K4Ta3BiO12 (Im-3m)

The starting structure is a calculated one from the Alexandria database (agm004704007).

Structure relaxed by r2SCAN in the program VASP. Also run on that structure: the hybrid HSE06 (VASP). Relaxed separately: PBEsol (VASP) and the machine-learned potential MACE-MPA-0.

Computing times, on virtual CPUs of a shared Intel Xeon server
Method | k-points | One run
r2SCAN (VASP) | 5×5×5 | not given
r2SCAN (GPAW) | 5×5×5 | 63 min on 8 CPUs
PBEsol (VASP) | 5×5×5 | not given
OFR2 (VASP) | 5×5×5 | not given
HSE06 (VASP) | 3×3×3 | not given
MACE-MPA-0 | n/a | under 1 s on 1 CPU
One run is the wall time to compute the 20-atom cell from scratch, at fixed geometry with those k-points, plus any analysis of its bands, orbitals and charges, which differs between methods.

Spin-orbit coupling is left out of the properties listed below, though the crystal holds Bi.

data_K4Ta3BiO12
_symmetry_space_group_name_H-M 'Im-3m'
_symmetry_Int_Tables_number 229
_cell_length_a 8.069
_cell_length_b 8.069
_cell_length_c 8.069
_cell_angle_alpha 90
_cell_angle_beta 90
_cell_angle_gamma 90
loop_
_atom_site_label
_atom_site_fract_x
_atom_site_fract_y
_atom_site_fract_z
O1 0 0.25 0.5
O2 0 0 0.257
K1 0.25 0.25 0.25
Ta1 0 0 0.5
Bi1 0 0 0

Ta has 6 O at 1.96 to 2.02 Å; Bi has 6 O at 2.07 Å.

Property | Method and value
Band gap (eV) | r2SCAN gives 1.18, HSE06 gives 2.22, PBEsol gives 0.73
Formation energy (eV/atom) | r2SCAN gives −2.523, PBEsol gives −2.361, MACE-MPA-0 gives −2.415
Volume per atom (Å³) | r2SCAN gives 13.14, PBEsol gives 13.10, MACE-MPA-0 gives 13.65
Bulk modulus (GPa) | MACE-MPA-0 gives 149
Harmonic-mean electron mass (m_e) | r2SCAN gives 0.280

In r2SCAN the gap is nearly direct; the valence edge is mainly O p; the conduction edge is mainly Bi s, O p and Ta d. In GPAW, r2SCAN gives a band gap of 1.33 eV.

At 0 K, MACE-MPA-0 finds it unstable, with imaginary vibration at the zone centre (down to 100i cm⁻¹).